Relaxed structures: BP

The amount of Br in BP was varied, by putting it in place of one P atom in cells of 48, 32 and 16 atoms. In each cell the atoms and the lattice relaxed.

BP (P63mc), relaxed in HSE12:
{"group": "P6_3mc", "cell": {"a": 3.179, "c": 5.273}, "sites": [["B", "2b", "1/3", "2/3", 0], ["P", "2b", "1/3", "2/3", 0.6258]]}

Br substituting for P in BP (P63mc), 4.17% Br, spin-polarized, relaxed in r2SCAN (doubtful: the cell's symmetry or starting geometry may have kept it from a lower structure):
{"group": "R3", "cell": {"a": 11.154, "c": 15.907}, "sites": [["B", "3a", 0, 0, 0.1787], ["B", "3a", 0, 0, 0.4999], ["B", "3a", 0, 0, 0.8369], ["B", "9b", 0.0004, 0.3336, 0.9995], ["B", "9b", 0.0013, 0.5002, 0.1661], ["B", "9b", 0.0017, 0.8359, 0.334], ["B", "9b", 0.1358, 0.6667, 0.6611], ["B", "9b", 0.165, 0.1634, 0.6673], ["B", "9b", 0.1666, 0.8325, 0.1669], ["B", "9b", 0.1668, 0.3338, 0.8325], ["Br", "3a", 0, 0, 0.043], ["P", "3a", 0, 0, 0.3752], ["P", "3a", 0, 0, 0.7102], ["P", "9b", 0.0001, 0.4997, 0.0417], ["P", "9b", 0.0001, 0.8343, 0.5423], ["P", "9b", 0.0001, 0.3334, 0.8746], ["P", "9b", 0.0001, 0.8316, 0.2094], ["P", "9b", 0.0049, 0.5024, 0.3749], ["P", "9b", 0.1627, 0.667, 0.5416], ["P", "9b", 0.1687, 0.8305, 0.0422]]}

Br substituting for P in BP (P63mc), 4.17% Br, spin-polarized, relaxed in PBEsol (doubtful: the cell's symmetry or starting geometry may have kept it from a lower structure):
{"group": "R3", "cell": {"a": 11.107, "c": 15.837}, "sites": [["B", "3a", 0, 0, 0.17], ["B", "3a", 0, 0, 0.5115], ["B", "3a", 0, 0, 0.8332], ["B", "9b", 0.0001, 0.333, 0.6662], ["B", "9b", 0.0012, 0.5002, 0.4995], ["B", "9b", 0.0016, 0.8357, 0.6672], ["B", "9b", 0.1375, 0.6667, 0.9949], ["B", "9b", 0.1651, 0.1636, 0.0006], ["B", "9b", 0.1666, 0.3336, 0.166], ["B", "9b", 0.1667, 0.8325, 0.5003], ["Br", "3a", 0, 0, 0.3754], ["P", "3a", 0, 0, 0.0434], ["P", "3a", 0, 0, 0.7084], ["P", "9b", 0, 0.3333, 0.5414], ["P", "9b", 0, 0.8313, 0.5426], ["P", "9b", 0.0001, 0.5, 0.375], ["P", "9b", 0.0002, 0.8343, 0.8757], ["P", "9b", 0.005, 0.502, 0.7084], ["P", "9b", 0.1632, 0.667, 0.8747], ["P", "9b", 0.1691, 0.3383, 0.3757]]}

Br substituting for P in BP (P63mc), 4.17% Br, spin-polarized, relaxed in r2SCAN+D3(BJ) (doubtful: the cell's symmetry or starting geometry may have kept it from a lower structure):
{"group": "R3", "cell": {"a": 11.107, "c": 15.842}, "sites": [["B", "3a", 0, 0, 0.1702], ["B", "3a", 0, 0, 0.5117], ["B", "3a", 0, 0, 0.8332], ["B", "9b", 0.0004, 0.3337, 0.3328], ["B", "9b", 0.0013, 0.5002, 0.4995], ["B", "9b", 0.0017, 0.8358, 0.6673], ["B", "9b", 0.1361, 0.6667, 0.9946], ["B", "9b", 0.165, 0.1634, 0.0006], ["B", "9b", 0.1667, 0.8325, 0.5003], ["B", "9b", 0.1667, 0.3337, 0.1659], ["Br", "3a", 0, 0, 0.3761], ["P", "3a", 0, 0, 0.0435], ["P", "3a", 0, 0, 0.7085], ["P", "9b", 0.0001, 0.3334, 0.208], ["P", "9b", 0.0001, 0.4998, 0.375], ["P", "9b", 0.0001, 0.8315, 0.5427], ["P", "9b", 0.0001, 0.8343, 0.8757], ["P", "9b", 0.0049, 0.5023, 0.7083], ["P", "9b", 0.1628, 0.667, 0.8749], ["P", "9b", 0.1689, 0.8306, 0.3756]]}

Br substituting for P in BP (P63mc), 6.25% Br, relaxed in r2SCAN (doubtful: the cell's symmetry or starting geometry may have kept it from a lower structure):
32
Lattice="-4.8673 2.8102 -5.3105 4.8607 -2.8063 -5.3023 -3.2299 -5.5867 -5.3064" pbc="T T T"
P -1.643 -6.464 -13.927
B -4.82 -4.648 -13.295
B -1.619 -4.615 -13.253
P 0.003 -7.419 -11.265
P -4.858 -4.62 -11.31
P -1.624 -4.648 -11.269
P -3.278 -1.868 -11.269
B -1.618 -0.928 -10.67
B -6.469 -3.7 -10.602
B -3.242 -3.729 -10.608
B -0.006 -3.738 -10.597
P -1.62 -0.927 -8.651
P -1.56 -6.534 -8.618
P 1.64 -6.532 -8.626
P -3.227 -3.729 -8.63
P -0.06 -3.73 -8.621
P -4.825 -0.956 -8.622
B -3.221 -1.886 -7.989
B -0.007 -1.859 -7.972
B 1.355 -4.788 -7.884
B -1.65 -4.676 -7.947
B -4.88 -4.354 -7.888
B -4.474 0.72 -7.827
P -1.623 -4.654 -5.962
P -3.265 -1.868 -6.004
P 0.006 -1.866 -5.978
P -4.811 0.915 -5.971
B -1.642 -0.915 -5.514
B -3.228 -3.713 -5.301
B -0.005 -3.723 -5.296
B 1.609 -0.929 -5.296
Br -1.682 -0.892 -3.343

Br substituting for P in BP (P63mc), 6.25% Br, relaxed in PBEsol (doubtful: the cell's symmetry or starting geometry may have kept it from a lower structure):
32
Lattice="-4.8359 2.792 -5.2854 4.8336 -2.7907 -5.2825 -3.2159 -5.5674 -5.2839" pbc="T T T"
P -1.635 -6.45 -13.873
B -4.798 -4.644 -13.232
B -1.614 -4.609 -13.199
P -4.826 -4.611 -11.255
P 0.002 -7.39 -11.22
P -1.612 -4.637 -11.224
P -3.256 -1.867 -11.222
B -6.431 -3.696 -10.56
B -3.22 -3.716 -10.56
B -0.002 -3.726 -10.558
B -1.61 -0.927 -10.617
P -1.555 -6.499 -8.589
P 1.619 -6.51 -8.591
P -3.209 -3.707 -8.592
P -0.053 -3.711 -8.589
P -4.806 -0.964 -8.59
P -1.61 -0.926 -8.611
B -1.637 -4.65 -7.915
B -3.198 -1.876 -7.948
B -0.004 -1.854 -7.941
B 1.337 -4.779 -7.844
B -4.849 -4.329 -7.845
P -3.241 -1.868 -5.971
P 0.015 -1.865 -5.96
P -1.612 -4.638 -5.94
P -4.796 0.913 -5.934
B -1.619 -0.921 -5.476
B -3.212 -3.706 -5.276
B -0.003 -3.71 -5.277
B 1.604 -0.927 -5.277
Br -1.62 -0.921 -3.316
B 0.309 -2.034 -2.546

Br substituting for P in BP (P63mc), 6.25% Br, relaxed in r2SCAN+D3(BJ) (doubtful: the cell's symmetry or starting geometry may have kept it from a lower structure):
32
Lattice="-4.8484 2.7992 -5.2888 4.8409 -2.7949 -5.2796 -3.2158 -5.5613 -5.2842" pbc="T T T"
P -1.637 -6.435 -13.869
B -4.8 -4.625 -13.24
B -1.611 -4.593 -13.197
P -4.84 -4.596 -11.263
P 0.003 -7.388 -11.216
P -1.617 -4.627 -11.222
P -3.263 -1.857 -11.221
B -6.444 -3.682 -10.557
B -3.228 -3.712 -10.564
B -0.007 -3.721 -10.552
B -1.612 -0.924 -10.625
P -1.552 -6.505 -8.583
P 1.637 -6.504 -8.591
P -3.212 -3.714 -8.596
P -0.061 -3.712 -8.585
P -4.806 -0.952 -8.587
P -1.614 -0.922 -8.615
B -3.208 -1.878 -7.956
B 1.357 -4.761 -7.854
B -1.642 -4.656 -7.913
B -4.861 -4.343 -7.858
B -0.008 -1.85 -7.937
B -4.451 0.715 -7.792
P -3.254 -1.858 -5.979
P 0.006 -1.858 -5.951
P -1.616 -4.633 -5.938
P -4.793 0.912 -5.946
B -1.638 -0.909 -5.487
B -3.214 -3.695 -5.28
B -0.004 -3.707 -5.274
B 1.602 -0.924 -5.274
Br -1.682 -0.883 -3.327

Br substituting for P in BP (P63mc), 6.25% Br, relaxed in HSE12 (doubtful: the cell's symmetry or starting geometry may have kept it from a lower structure):
32
Lattice="-4.8614 2.8067 -5.2843 4.8543 -2.8026 -5.2757 -3.2062 -5.5452 -5.28" pbc="T T T"
P -1.629 -6.415 -13.855
B -4.787 -4.595 -13.235
B -1.588 -4.579 -13.189
P -4.852 -4.569 -11.263
P 0.016 -7.385 -11.201
P -1.611 -4.614 -11.214
P -3.258 -1.837 -11.205
B -3.228 -3.702 -10.564
B -1.608 -0.921 -10.608
B -1.6 -6.468 -10.547
B -6.453 -3.656 -10.545
B -0.006 -3.709 -10.541
P -1.529 -6.503 -8.569
P 1.675 -6.491 -8.589
P -3.203 -3.721 -8.594
P -0.059 -3.705 -8.575
P -4.795 -0.94 -8.574
P -1.615 -0.916 -8.606
B -3.215 -1.88 -7.955
B -1.629 -4.658 -7.909
B 1.411 -4.719 -7.865
B -4.87 -4.378 -7.869
B -0.01 -1.843 -7.924
B -4.4 0.691 -7.756
P -3.27 -1.837 -5.983
P -4.796 0.92 -5.953
P -1.61 -4.621 -5.934
P 0.003 -1.851 -5.934
B -1.654 -0.894 -5.476
B -3.208 -3.676 -5.284
B 0.001 -3.704 -5.267
Br -1.722 -0.855 -3.328

Br substituting for P in BP (P63mc), 12.5% Br, relaxed in r2SCAN (doubtful: the cells may differ in a second way, such as a distortion that only some of them made, so their differences needn't come from the stated change):
16
Lattice="-1.6513 2.8102 5.4224 1.6081 -2.8352 5.4224 6.5218 0.0017 -0.026" pbc="T T T"
P 4.859 -0.958 1.9
P 1.658 -0.946 1.988
B 6.513 -1.134 2.871
B 5.533 0.562 2.871
B 0.944 0.545 2.953
P 3.241 -1.893 4.697
P 6.514 -1.841 4.689
P 4.922 0.916 4.689
P 1.551 0.896 4.768
B 3.243 1.872 5.24
B 4.873 -0.95 5.306
B 1.622 -0.969 5.448
B -0.028 1.889 5.448
Br 4.841 -0.969 7.269
P 1.618 -0.926 7.411
B 1.599 0.923 8.125

Br substituting for P in BP (P63mc), 12.5% Br, relaxed in PBEsol (doubtful: the cells may differ in a second way, such as a distortion that only some of them made, so their differences needn't come from the stated change):
16
Lattice="-1.6434 2.7957 5.3925 1.5995 -2.8211 5.3925 6.4877 0.0012 -0.0263" pbc="T T T"
P 4.826 -0.958 1.877
P 1.655 -0.945 1.971
B 6.475 -1.132 2.851
B 0.936 0.541 2.933
B 5.5 0.557 2.851
P 3.227 -1.881 4.671
P 6.48 -1.833 4.665
P 1.543 0.891 4.74
P 4.895 0.911 4.665
B 3.225 1.862 5.209
B 4.849 -0.945 5.293
B 1.616 -0.965 5.413
B -0.028 1.883 5.413
Br 4.813 -0.966 7.254
P 1.609 -0.915 7.364
B 1.594 0.92 8.078

Br substituting for P in BP (P63mc), 12.5% Br, relaxed in r2SCAN+D3(BJ) (doubtful: the cells may differ in a second way, such as a distortion that only some of them made, so their differences needn't come from the stated change):
16
Lattice="-1.6443 2.7985 5.3985 1.6014 -2.8233 5.3985 6.494 0.0014 -0.0257" pbc="T T T"
P 4.836 -0.956 1.889
P 1.652 -0.943 1.978
B 6.484 -1.132 2.857
B 0.942 0.544 2.937
B 5.507 0.559 2.857
P 3.228 -1.884 4.677
P 6.486 -1.835 4.669
P 1.546 0.892 4.745
P 4.9 0.913 4.669
B 3.229 1.864 5.216
B 4.852 -0.947 5.287
B 1.616 -0.965 5.422
B -0.028 1.882 5.422
Br 4.821 -0.965 7.247
P 1.611 -0.92 7.376
B 1.594 0.92 8.089

Br substituting for P in BP (P63mc), 12.5% Br, relaxed in HSE12 (doubtful: the cells may differ in a second way, such as a distortion that only some of them made, so their differences needn't come from the stated change):
16
Lattice="-1.6439 2.798 5.3982 1.6012 -2.8227 5.3982 6.4926 0.0014 -0.0256" pbc="T T T"
P 4.836 -0.955 1.889
P 1.651 -0.943 1.98
B 6.482 -1.135 2.856
B 0.944 0.545 2.937
B 5.503 0.561 2.856
P 3.227 -1.884 4.677
P 6.485 -1.832 4.67
P 1.544 0.891 4.746
P 4.901 0.911 4.67
B 3.229 1.864 5.217
B 4.851 -0.946 5.287
B 1.617 -0.964 5.421
B -0.027 1.882 5.421
Br 4.819 -0.965 7.24
P 1.61 -0.921 7.378
B 1.593 0.92 8.087
